Relaxed structures: Zr3ZnIn2

In Zr3ZnIn2, one In atom in 18 was replaced by Ag or Pb. All runs used one cell of 54 atoms, in which the atoms and the lattice relaxed.

Zr3ZnIn2 (P4/mmm), relaxed in r2SCAN+rVV10:
{"group": "P4/mmm", "cell": {"a": 3.103, "c": 12.767}, "sites": [["In", "2h", 0.5, 0.5, 0.175], ["Zn", "1d", 0.5, 0.5, 0.5], ["Zr", "1a", 0, 0, 0], ["Zr", "2g", 0, 0, 0.3525]]}

Zr3ZnIn2 (P4/mmm), relaxed in HSE06:
{"group": "P4/mmm", "cell": {"a": 3.111, "c": 12.853}, "sites": [["In", "2h", 0.5, 0.5, 0.1744], ["Zn", "1d", 0.5, 0.5, 0.5], ["Zr", "1a", 0, 0, 0], ["Zr", "2g", 0, 0, 0.3513]]}

Ag substituting for In in Zr3ZnIn2 (P4/mmm), 1 in 18, relaxed in r2SCAN:
{"group": "P4mm", "cell": {"a": 9.337, "c": 12.791}, "sites": [["Ag", "1a", 0, 0, 0.1738], ["In", "1a", 0, 0, 0.8263], ["In", "4d", 0.3328, 0.3328, 0.8251], ["In", "4d", 0.3342, 0.3342, 0.1751], ["In", "4e", 0, 0.3293, 0.1748], ["In", "4e", 0, 0.3335, 0.8256], ["Zn", "1a", 0, 0, 0.4981], ["Zn", "4d", 0.332, 0.332, 0.4998], ["Zn", "4e", 0, 0.3318, 0.4993], ["Zr", "1b", 0.5, 0.5, 0.3548], ["Zr", "1b", 0.5, 0.5, 0.6488], ["Zr", "1b", 0.5, 0.5, 0.9985], ["Zr", "4d", 0.1661, 0.1661, 0.6482], ["Zr", "4d", 0.1666, 0.1666, 0.3504], ["Zr", "4d", 0.1667, 0.1667, 0.0015], ["Zr", "4f", 0.1662, 0.5, 0.6474], ["Zr", "4f", 0.1663, 0.5, 0.352], ["Zr", "4f", 0.1664, 0.5, 0.0007]]}

Ag substituting for In in Zr3ZnIn2 (P4/mmm), 1 in 18, relaxed in PBEsol:
{"group": "P4mm", "cell": {"a": 9.22, "c": 12.704}, "sites": [["Ag", "1a", 0, 0, 0.1726], ["In", "1a", 0, 0, 0.8261], ["In", "4d", 0.3329, 0.3329, 0.8252], ["In", "4d", 0.334, 0.334, 0.1751], ["In", "4e", 0, 0.3285, 0.1749], ["In", "4e", 0, 0.3334, 0.8256], ["Zn", "1a", 0, 0, 0.4985], ["Zn", "4d", 0.3324, 0.3324, 0.4998], ["Zn", "4e", 0, 0.3326, 0.4994], ["Zr", "1b", 0.5, 0.5, 0.354], ["Zr", "1b", 0.5, 0.5, 0.6488], ["Zr", "1b", 0.5, 0.5, 0.9989], ["Zr", "4d", 0.1662, 0.1662, 0.6479], ["Zr", "4d", 0.1664, 0.1664, 0.3509], ["Zr", "4d", 0.1665, 0.1665, 0.0015], ["Zr", "4f", 0.1662, 0.5, 0.0011], ["Zr", "4f", 0.1663, 0.5, 0.3515], ["Zr", "4f", 0.1664, 0.5, 0.6474]]}

Ag substituting for In in Zr3ZnIn2 (P4/mmm), 1 in 18, relaxed in r2SCAN+rVV10:
{"group": "P4mm", "cell": {"a": 9.303, "c": 12.736}, "sites": [["Ag", "1a", 0, 0, 0.1738], ["In", "1a", 0, 0, 0.8263], ["In", "4d", 0.3328, 0.3328, 0.8252], ["In", "4d", 0.3342, 0.3342, 0.1751], ["In", "4e", 0, 0.3292, 0.1747], ["In", "4e", 0, 0.3335, 0.8256], ["Zn", "1a", 0, 0, 0.4983], ["Zn", "4d", 0.332, 0.332, 0.4998], ["Zn", "4e", 0, 0.3318, 0.4994], ["Zr", "1b", 0.5, 0.5, 0.3546], ["Zr", "1b", 0.5, 0.5, 0.6489], ["Zr", "1b", 0.5, 0.5, 0.9985], ["Zr", "4d", 0.1661, 0.1661, 0.6483], ["Zr", "4d", 0.1665, 0.1665, 0.3503], ["Zr", "4d", 0.1666, 0.1666, 0.0015], ["Zr", "4f", 0.1663, 0.5, 0.6475], ["Zr", "4f", 0.1663, 0.5, 0.3519], ["Zr", "4f", 0.1664, 0.5, 0.0008]]}

Ag substituting for In in Zr3ZnIn2 (P4/mmm), 1 in 18, relaxed in HSE06:
{"group": "P4mm", "cell": {"a": 9.326, "c": 12.838}, "sites": [["Ag", "1a", 0, 0, 0.1733], ["In", "1a", 0, 0, 0.8268], ["In", "4d", 0.3326, 0.3326, 0.8258], ["In", "4d", 0.3342, 0.3342, 0.1745], ["In", "4e", 0, 0.3293, 0.1741], ["In", "4e", 0, 0.3335, 0.8263], ["Zn", "1a", 0, 0, 0.498], ["Zn", "4d", 0.3323, 0.3323, 0.4996], ["Zn", "4e", 0, 0.3317, 0.4992], ["Zr", "1b", 0.5, 0.5, 0.3537], ["Zr", "1b", 0.5, 0.5, 0.6506], ["Zr", "1b", 0.5, 0.5, 0.9983], ["Zr", "4d", 0.1661, 0.1661, 0.6493], ["Zr", "4d", 0.1669, 0.1669, 0.0018], ["Zr", "4d", 0.1669, 0.1669, 0.3492], ["Zr", "4f", 0.1662, 0.5, 0.6483], ["Zr", "4f", 0.1662, 0.5, 0.3508], ["Zr", "4f", 0.1665, 0.5, 0.001]]}

Pb substituting for In in Zr3ZnIn2 (P4/mmm), 1 in 18, relaxed in r2SCAN:
{"group": "P4mm", "cell": {"a": 9.364, "c": 12.798}, "sites": [["In", "1a", 0, 0, 0.8248], ["In", "4d", 0.3331, 0.3331, 0.1748], ["In", "4d", 0.3336, 0.3336, 0.8246], ["In", "4e", 0, 0.3334, 0.8245], ["In", "4e", 0, 0.3379, 0.1749], ["Pb", "1a", 0, 0, 0.175], ["Zn", "1a", 0, 0, 0.5005], ["Zn", "4d", 0.3335, 0.3335, 0.5004], ["Zn", "4e", 0, 0.333, 0.5007], ["Zr", "1b", 0.5, 0.5, 0.3529], ["Zr", "1b", 0.5, 0.5, 0.6476], ["Zr", "1b", 0.5, 0.5, 0.9993], ["Zr", "4d", 0.1668, 0.1668, 0.6481], ["Zr", "4d", 0.167, 0.167, 0.354], ["Zr", "4d", 0.1673, 0.1673, 0.9983], ["Zr", "4f", 0.1667, 0.5, 0.6476], ["Zr", "4f", 0.1669, 0.5, 0.3538], ["Zr", "4f", 0.167, 0.5, 0.9984]]}

Pb substituting for In in Zr3ZnIn2 (P4/mmm), 1 in 18, relaxed in PBEsol:
{"group": "P4mm", "cell": {"a": 9.261, "c": 12.676}, "sites": [["In", "1a", 0, 0, 0.8249], ["In", "4d", 0.3332, 0.3332, 0.1747], ["In", "4d", 0.3334, 0.3334, 0.8247], ["In", "4e", 0, 0.3332, 0.8246], ["In", "4e", 0, 0.3378, 0.1747], ["Pb", "1a", 0, 0, 0.1749], ["Zn", "1a", 0, 0, 0.5004], ["Zn", "4d", 0.3335, 0.3335, 0.5005], ["Zn", "4e", 0, 0.3331, 0.5007], ["Zr", "1b", 0.5, 0.5, 0.3526], ["Zr", "1b", 0.5, 0.5, 0.6483], ["Zr", "1b", 0.5, 0.5, 0.9989], ["Zr", "4d", 0.1668, 0.1668, 0.6484], ["Zr", "4d", 0.1671, 0.1671, 0.3534], ["Zr", "4d", 0.1673, 0.1673, 0.9984], ["Zr", "4f", 0.1666, 0.5, 0.6483], ["Zr", "4f", 0.167, 0.5, 0.9982], ["Zr", "4f", 0.167, 0.5, 0.3535]]}

Pb substituting for In in Zr3ZnIn2 (P4/mmm), 1 in 18, relaxed in r2SCAN+rVV10:
{"group": "P4mm", "cell": {"a": 9.329, "c": 12.744}, "sites": [["In", "1a", 0, 0, 0.8249], ["In", "4d", 0.3331, 0.3331, 0.1748], ["In", "4d", 0.3335, 0.3335, 0.8246], ["In", "4e", 0, 0.3334, 0.8245], ["In", "4e", 0, 0.3379, 0.1748], ["Pb", "1a", 0, 0, 0.175], ["Zn", "1a", 0, 0, 0.5005], ["Zn", "4d", 0.3336, 0.3336, 0.5004], ["Zn", "4e", 0, 0.333, 0.5007], ["Zr", "1b", 0.5, 0.5, 0.3528], ["Zr", "1b", 0.5, 0.5, 0.6477], ["Zr", "1b", 0.5, 0.5, 0.9993], ["Zr", "4d", 0.1668, 0.1668, 0.6481], ["Zr", "4d", 0.167, 0.167, 0.3539], ["Zr", "4d", 0.1673, 0.1673, 0.9983], ["Zr", "4f", 0.1667, 0.5, 0.6477], ["Zr", "4f", 0.1669, 0.5, 0.3537], ["Zr", "4f", 0.167, 0.5, 0.9984]]}

Pb substituting for In in Zr3ZnIn2 (P4/mmm), 1 in 18, relaxed in HSE06:
{"group": "P4mm", "cell": {"a": 9.359, "c": 12.811}, "sites": [["In", "1a", 0, 0, 0.8255], ["In", "4d", 0.3331, 0.3331, 0.1742], ["In", "4d", 0.3335, 0.3335, 0.8252], ["In", "4e", 0, 0.3334, 0.8251], ["In", "4e", 0, 0.3377, 0.1743], ["Pb", "1a", 0, 0, 0.1745], ["Zn", "1a", 0, 0, 0.5006], ["Zn", "4d", 0.3336, 0.3336, 0.5004], ["Zn", "4e", 0, 0.333, 0.5007], ["Zr", "1b", 0.5, 0.5, 0.3516], ["Zr", "1b", 0.5, 0.5, 0.6488], ["Zr", "1b", 0.5, 0.5, 0.9993], ["Zr", "4d", 0.1669, 0.1669, 0.6493], ["Zr", "4d", 0.1669, 0.1669, 0.3528], ["Zr", "4d", 0.1672, 0.1672, 0.9983], ["Zr", "4f", 0.1668, 0.5, 0.6487], ["Zr", "4f", 0.1668, 0.5, 0.3525], ["Zr", "4f", 0.167, 0.5, 0.9985]]}
